Relaxed structures: Ta3NbC4

One point defect at a time was put into Ta3NbC4: C vacancy (next to 1 Nb and 5 Ta); Nb vacancy; Ta vacancy (site 2 of 2). The perfect cell has 32 atoms. Its lattice was held, and the atoms relaxed.

Ta3NbC4 (I4/mmm), relaxed in r2SCAN (VASP):
{"group": "I4/mmm", "cell": {"a": 4.467, "c": 8.956}, "sites": [["C", "4c", 0, 0.5, 0], ["C", "4e", 0, 0, 0.2519], ["Nb", "2a", 0, 0, 0], ["Ta", "2b", 0, 0, 0.5], ["Ta", "4d", 0, 0.5, 0.25]]}

A neutral C vacancy (next to 1 Nb and 5 Ta) in Ta3NbC4 (I4/mmm), 32-atom cell, relaxed in r2SCAN (VASP):
{"group": "I4mm", "cell": {"a": 6.318, "c": 17.912}, "sites": [["C", "2a", 0, 0, 0.1271], ["C", "2a", 0, 0, 0.6246], ["C", "2a", 0, 0, 0.8742], ["C", "4b", 0, 0.5, 0.124], ["C", "4b", 0, 0.5, 0.3759], ["C", "8c", 0.2499, 0.2499, 0.7495], ["C", "8c", 0.25, 0.25, 0.5004], ["Nb", "2a", 0, 0, 0.0014], ["Nb", "2a", 0, 0, 0.5018], ["Nb", "4b", 0, 0.5, 0.2534], ["Ta", "2a", 0, 0, 0.2484], ["Ta", "2a", 0, 0, 0.7486], ["Ta", "4b", 0, 0.5, 0.4969], ["Ta", "8c", 0.2458, 0.2458, 0.8748], ["Ta", "8c", 0.2498, 0.2498, 0.6251]]}

A neutral C vacancy (next to 1 Nb and 5 Ta) in Ta3NbC4 (I4/mmm), 32-atom cell, relaxed in PBEsol (GPAW):
{"group": "I4mm", "cell": {"a": 6.279, "c": 17.796}, "sites": [["C", "2a", 0, 0, 0.1267], ["C", "2a", 0, 0, 0.6245], ["C", "2a", 0, 0, 0.8745], ["C", "4b", 0, 0.5, 0.1243], ["C", "4b", 0, 0.5, 0.3756], ["C", "8c", 0.2497, 0.2497, 0.5003], ["C", "8c", 0.2498, 0.2498, 0.2497], ["Nb", "2a", 0, 0, 0.0013], ["Nb", "2a", 0, 0, 0.5023], ["Nb", "4b", 0, 0.5, 0.2528], ["Ta", "2a", 0, 0, 0.2482], ["Ta", "2a", 0, 0, 0.7486], ["Ta", "4b", 0, 0.5, 0.4975], ["Ta", "8c", 0.2454, 0.2454, 0.8749], ["Ta", "8c", 0.2498, 0.2498, 0.6251]]}

A neutral Nb vacancy in Ta3NbC4 (I4/mmm), 32-atom cell, relaxed in r2SCAN (VASP):
{"group": "I4/mmm", "cell": {"a": 6.318, "c": 17.912}, "sites": [["C", "4e", 0, 0, 0.1287], ["C", "4e", 0, 0, 0.3763], ["C", "8f", 0.25, 0.25, 0.25], ["C", "8g", 0, 0.5, 0.1242], ["C", "8h", 0.2484, 0.2484, 0.5], ["Nb", "2b", 0, 0, 0.5], ["Nb", "4d", 0, 0.5, 0.25], ["Ta", "4c", 0, 0.5, 0], ["Ta", "4e", 0, 0, 0.2551], ["Ta", "16m", 0.2442, 0.2442, 0.1212]]}

A neutral Nb vacancy in Ta3NbC4 (I4/mmm), 32-atom cell, relaxed in PBEsol (GPAW):
{"group": "I4/mmm", "cell": {"a": 6.279, "c": 17.796}, "sites": [["C", "4e", 0, 0, 0.1279], ["C", "4e", 0, 0, 0.3765], ["C", "8f", 0.25, 0.25, 0.25], ["C", "8g", 0, 0.5, 0.1245], ["C", "8h", 0.2493, 0.2493, 0.5], ["Nb", "2b", 0, 0, 0.5], ["Nb", "4d", 0, 0.5, 0.25], ["Ta", "4c", 0, 0.5, 0], ["Ta", "4e", 0, 0, 0.2544], ["Ta", "16m", 0.2453, 0.2453, 0.122]]}

A neutral Ta vacancy (site 2 of 2) in Ta3NbC4 (I4/mmm), 32-atom cell, relaxed in r2SCAN (VASP):
{"group": "I4/mmm", "cell": {"a": 6.318, "c": 17.912}, "sites": [["C", "4e", 0, 0, 0.1266], ["C", "4e", 0, 0, 0.3777], ["C", "8f", 0.25, 0.25, 0.25], ["C", "8g", 0, 0.5, 0.1259], ["C", "8h", 0.2468, 0.2468, 0.5], ["Nb", "4c", 0, 0.5, 0], ["Nb", "4e", 0, 0, 0.2553], ["Ta", "2b", 0, 0, 0.5], ["Ta", "4d", 0, 0.5, 0.25], ["Ta", "16m", 0.2435, 0.2435, 0.1212]]}

A neutral Ta vacancy (site 2 of 2) in Ta3NbC4 (I4/mmm), 32-atom cell, relaxed in PBEsol (GPAW):
{"group": "I4/mmm", "cell": {"a": 6.279, "c": 17.796}, "sites": [["C", "4e", 0, 0, 0.1263], ["C", "4e", 0, 0, 0.3775], ["C", "8f", 0.25, 0.25, 0.25], ["C", "8g", 0, 0.5, 0.1256], ["C", "8h", 0.2483, 0.2483, 0.5], ["Nb", "4c", 0, 0.5, 0], ["Nb", "4e", 0, 0, 0.2545], ["Ta", "2b", 0, 0, 0.5], ["Ta", "4d", 0, 0.5, 0.25], ["Ta", "16m", 0.2447, 0.2447, 0.122]]}
